Relaxed structures: Ta2Mo2S5Te3

The amount of In in Ta2Mo2S5Te3 was varied, by putting it in place of one Mo atom (12-fold site) in cells of 48 and 24 atoms. In each cell the atoms and the lattice relaxed.

In substituting for Mo (12-fold site) in Ta2Mo2S5Te3 (Cm), 12.5% In, relaxed in PBE+D3(BJ):
48
Lattice="-1.1864 -6.6844 5.6506 1.186 -6.6841 -5.6504 11.9754 1.6713 5.3775" pbc="T T T"
Ta 3.939 -6.682 -3.111
S 2.072 -10.033 -1.51
S 2.058 -6.685 -1.504
S 2.066 -3.338 -1.512
S 5 -6.689 -0.896
S 5 -3.337 -0.9
Mo 3.342 -8.358 -0.27
Mo 3.342 -5.012 -0.271
Mo 3.342 -1.667 -0.271
Ta 9.789 -6.657 -0.201
Te 7.526 -5.012 0.342
Te 7.638 -8.265 0.649
S 1.452 -11.7 1.262
S 1.452 -8.353 1.268
S 1.453 -5.014 1.269
S 1.451 -1.671 1.27
Te 11.442 -5.012 1.403
S 4.457 -11.7 1.903
S 4.455 -8.362 1.901
S 4.458 -5.011 1.901
S 4.45 -1.666 1.905
Ta 2.755 -10.029 2.531
Ta 2.767 -6.685 2.532
Ta 2.761 -3.342 2.536
In 8.892 -5.013 2.831
Mo 9.163 -8.567 2.918
Mo 9.164 -1.459 2.918
S 7.418 -10.129 3.371
S 7.419 0.103 3.37
S 7.412 -6.964 3.487
S 7.412 -3.062 3.487
S 0.895 -6.682 4.134
Te 11.046 -10.108 4.185
Te 10.951 -6.89 4.219
Te 10.951 -3.139 4.217
Te 11.046 0.082 4.186
S 3.833 -6.69 4.76
S 3.83 -3.338 4.759
Ta 8.604 -10.052 5.45
Mo 2.165 -5.016 5.378
Ta 8.551 -6.819 5.593
Ta 8.551 -3.207 5.593
Te 6.501 -5.013 6.18
Te 6.452 -8.445 6.301
Te 10.196 -5.013 6.921
Te 10.261 -8.427 7.031
Te 10.261 -1.598 7.031
Mo 7.959 -5.013 8.522

In substituting for Mo (12-fold site) in Ta2Mo2S5Te3 (Cm), 25% In, relaxed in PBE+D3(BJ):
24
Lattice="0 -6.5868 0.0008 1.1339 3.2941 -5.6762 12.3413 1.6461 5.5897" pbc="T T T"
S 2.678 -1.633 -4.379
S 2.691 1.641 -4.391
Ta 4.002 -3.29 -3.127
Ta 4.006 0.004 -3.117
S 8.815 -0.072 -1.867
S 8.816 3.361 -1.875
S 2.125 -3.291 -1.508
S 2.119 0.003 -1.508
S 5.079 -3.308 -0.914
S 5.083 0.021 -0.907
Mo 3.412 -4.938 -0.261
Mo 3.426 -1.642 -0.276
Te 7.54 -1.649 0.137
Ta 9.975 -0.168 0.287
Ta 9.976 3.458 0.277
Te 7.904 1.647 0.901
Te 12.183 -1.649 1.355
Te 11.628 1.647 1.596
S 4.567 -4.937 1.901
S 4.578 -1.644 1.888
In 9.24 -1.653 2.733
Mo 9.399 1.647 3.155
Te 11.231 -3.266 4.442
Te 11.228 -0.046 4.429
